Relaxed structures: Zr2B

In Zr2B, every Zr atom was replaced by Nb or Hf. Each began in the structure of Zr2B, and the atoms and the lattice relaxed within its symmetry.

Zr2B (R-3m), relaxed in vdW-DF3-opt2 (Quantum ESPRESSO):
{"group": "R-3m", "cell": {"a": 3.183, "c": 34.264}, "sites": [["B", "6c", 0, 0, 0.3335], ["Zr", "6c", 0, 0, 0.0505], ["Zr", "6c", 0, 0, 0.2036]]}

Zr2B (R-3m), relaxed in LDA (VASP):
{"group": "R-3m", "cell": {"a": 3.144, "c": 33.859}, "sites": [["B", "6c", 0, 0, 0.3335], ["Zr", "6c", 0, 0, 0.0504], ["Zr", "6c", 0, 0, 0.2035]]}

Zr2B (R-3m), relaxed in r2SCAN+rVV10+SOC (our DFT code):
{"group": "R-3m", "cell": {"a": 3.197, "c": 34.35}, "sites": [["B", "6c", 0, 0, 0.3335], ["Zr", "6c", 0, 0, 0.0501], ["Zr", "6c", 0, 0, 0.2035]]}

Zr2B (R-3m), relaxed in HSE06 (our DFT code):
{"group": "R-3m", "cell": {"a": 3.201, "c": 34.358}, "sites": [["B", "6c", 0, 0, 0.3335], ["Zr", "6c", 0, 0, 0.0495], ["Zr", "6c", 0, 0, 0.2033]]}

Zr2B (R-3m), relaxed in HSE12s (our DFT code):
{"group": "R-3m", "cell": {"a": 3.203, "c": 34.379}, "sites": [["B", "6c", 0, 0, 0.3335], ["Zr", "6c", 0, 0, 0.0494], ["Zr", "6c", 0, 0, 0.2033]]}

Nb2B (R-3m), unstable to distortion according to a learned potential, relaxed in r2SCAN (our DFT code):
{"group": "R-3m", "cell": {"a": 3.013, "c": 32.637}, "sites": [["B", "6c", 0, 0, 0.334], ["Nb", "6c", 0, 0, 0.0508], ["Nb", "6c", 0, 0, 0.2057]]}

Nb2B (R-3m), unstable to distortion according to a learned potential, relaxed in PBEsol (our DFT code):
{"group": "R-3m", "cell": {"a": 3.002, "c": 32.137}, "sites": [["B", "6c", 0, 0, 0.334], ["Nb", "6c", 0, 0, 0.0511], ["Nb", "6c", 0, 0, 0.2054]]}

Nb2B (R-3m), unstable to distortion according to a learned potential, relaxed in vdW-DF3-opt2 (Quantum ESPRESSO):
{"group": "R-3m", "cell": {"a": 3.005, "c": 32.5}, "sites": [["B", "6c", 0, 0, 0.3339], ["Nb", "6c", 0, 0, 0.0514], ["Nb", "6c", 0, 0, 0.2054]]}

Nb2B (R-3m), unstable to distortion according to a learned potential, relaxed in r2SCAN+rVV10+SOC (our DFT code):
{"group": "R-3m", "cell": {"a": 3.008, "c": 32.537}, "sites": [["B", "6c", 0, 0, 0.334], ["Nb", "6c", 0, 0, 0.0509], ["Nb", "6c", 0, 0, 0.2056]]}

Nb2B (R-3m), unstable to distortion according to a learned potential, relaxed in HSE12s (our DFT code):
{"group": "R-3m", "cell": {"a": 2.997, "c": 32.599}, "sites": [["B", "6c", 0, 0, 0.334], ["Nb", "6c", 0, 0, 0.0503], ["Nb", "6c", 0, 0, 0.206]]}

Nb2B (R-3m), unstable to distortion according to a learned potential, relaxed in LDA (SIESTA):
{"group": "R-3m", "cell": {"a": 2.991, "c": 31.793}, "sites": [["B", "6c", 0, 0, 0.334], ["Nb", "6c", 0, 0, 0.0513], ["Nb", "6c", 0, 0, 0.2051]]}

Hf2B (R-3m), relaxed in vdW-DF3-opt2 (Quantum ESPRESSO):
{"group": "R-3m", "cell": {"a": 3.15, "c": 33.491}, "sites": [["B", "6c", 0, 0, 0.3335], ["Hf", "6c", 0, 0, 0.0512], ["Hf", "6c", 0, 0, 0.2036]]}

Hf2B (R-3m), relaxed in LDA (VASP):
{"group": "R-3m", "cell": {"a": 3.111, "c": 33.037}, "sites": [["B", "6c", 0, 0, 0.3335], ["Hf", "6c", 0, 0, 0.0512], ["Hf", "6c", 0, 0, 0.2034]]}

Hf2B (R-3m), relaxed in r2SCAN+rVV10+SOC (our DFT code):
{"group": "R-3m", "cell": {"a": 3.156, "c": 33.421}, "sites": [["B", "6c", 0, 0, 0.3335], ["Hf", "6c", 0, 0, 0.051], ["Hf", "6c", 0, 0, 0.2037]]}

Hf2B (R-3m), relaxed in HSE06 (our DFT code):
{"group": "R-3m", "cell": {"a": 3.178, "c": 33.638}, "sites": [["B", "6c", 0, 0, 0.3335], ["Hf", "6c", 0, 0, 0.0504], ["Hf", "6c", 0, 0, 0.2034]]}

Hf2B (R-3m), relaxed in HSE12s (our DFT code):
{"group": "R-3m", "cell": {"a": 3.182, "c": 33.689}, "sites": [["B", "6c", 0, 0, 0.3335], ["Hf", "6c", 0, 0, 0.0503], ["Hf", "6c", 0, 0, 0.2034]]}

Nb2B (R-3m), held on the lattice of Zr2B, relaxed in r2SCAN (our DFT code):
{"group": "R-3m", "cell": {"a": 3.204, "c": 34.469}, "sites": [["B", "6c", 0, 0, 0.334], ["Nb", "6c", 0, 0, 0.0466], ["Nb", "6c", 0, 0, 0.2078]]}

Nb2B (R-3m), held on the lattice of Zr2B, relaxed in PBEsol (our DFT code):
{"group": "R-3m", "cell": {"a": 3.169, "c": 34.101}, "sites": [["B", "6c", 0, 0, 0.3339], ["Nb", "6c", 0, 0, 0.0472], ["Nb", "6c", 0, 0, 0.2074]]}

Nb2B (R-3m), held on the lattice of Zr2B, relaxed in vdW-DF3-opt2 (Quantum ESPRESSO):
{"group": "R-3m", "cell": {"a": 3.183, "c": 34.266}, "sites": [["B", "6c", 0, 0, 0.334], ["Nb", "6c", 0, 0, 0.0476], ["Nb", "6c", 0, 0, 0.2075]]}

Nb2B (R-3m), held on the lattice of Zr2B, relaxed in r2SCAN+rVV10+SOC (our DFT code):
{"group": "R-3m", "cell": {"a": 3.197, "c": 34.357}, "sites": [["B", "6c", 0, 0, 0.334], ["Nb", "6c", 0, 0, 0.0469], ["Nb", "6c", 0, 0, 0.2076]]}

Nb2B (R-3m), held on the lattice of Zr2B, relaxed in HSE12s (our DFT code):
{"group": "R-3m", "cell": {"a": 3.203, "c": 34.37}, "sites": [["B", "6c", 0, 0, 0.3341], ["Nb", "6c", 0, 0, 0.0462], ["Nb", "6c", 0, 0, 0.208]]}

Nb2B (R-3m), held on the lattice of Zr2B, relaxed in LDA (SIESTA):
{"group": "R-3m", "cell": {"a": 3.147, "c": 33.775}, "sites": [["B", "6c", 0, 0, 0.3339], ["Nb", "6c", 0, 0, 0.0477], ["Nb", "6c", 0, 0, 0.207]]}
